Relaxed structures: TiPdGe

The crystal structure of TiPdGe was changed from Pnma to P-6m2 or F-43m. The composition was held, and the atoms and the lattice relaxed within each structure's symmetry.

TiPdGe (Pnma), relaxed in LDA (GPAW):
{"group": "Pnma", "cell": {"a": 6.273, "b": 3.796, "c": 7.44}, "sites": [["Ge", "4c", 0.2426, 0.25, 0.124], ["Pd", "4c", 0.1439, 0.25, 0.4392], ["Ti", "4c", 0.035, 0.25, 0.8161]]}

TiPdGe (Pnma), relaxed in OFR2 (VASP):
{"group": "Pnma", "cell": {"a": 6.354, "b": 3.834, "c": 7.517}, "sites": [["Ge", "4c", 0.2419, 0.25, 0.1236], ["Pd", "4c", 0.1429, 0.25, 0.4384], ["Ti", "4c", 0.0351, 0.25, 0.8159]]}

TiPdGe (Pnma), relaxed in revTPSS (VASP):
{"group": "Pnma", "cell": {"a": 6.323, "b": 3.834, "c": 7.534}, "sites": [["Ge", "4c", 0.2426, 0.25, 0.1245], ["Pd", "4c", 0.1437, 0.25, 0.4394], ["Ti", "4c", 0.0356, 0.25, 0.8159]]}

TiPdGe (F-43m), relaxed in LDA (GPAW):
{"group": "F-43m", "cell": {"a": 5.832}, "sites": [["Ge", "4b", 0, 0, 0.5], ["Pd", "4c", 0.25, 0.25, 0.25], ["Ti", "4a", 0, 0, 0]]}

TiPdGe (F-43m), relaxed in OFR2 (VASP):
{"group": "F-43m", "cell": {"a": 5.89}, "sites": [["Ge", "4b", 0, 0, 0.5], ["Pd", "4c", 0.25, 0.25, 0.25], ["Ti", "4a", 0, 0, 0]]}

TiPdGe (F-43m), relaxed in revTPSS (VASP):
{"group": "F-43m", "cell": {"a": 5.896}, "sites": [["Ge", "4b", 0, 0, 0.5], ["Pd", "4c", 0.25, 0.25, 0.25], ["Ti", "4a", 0, 0, 0]]}
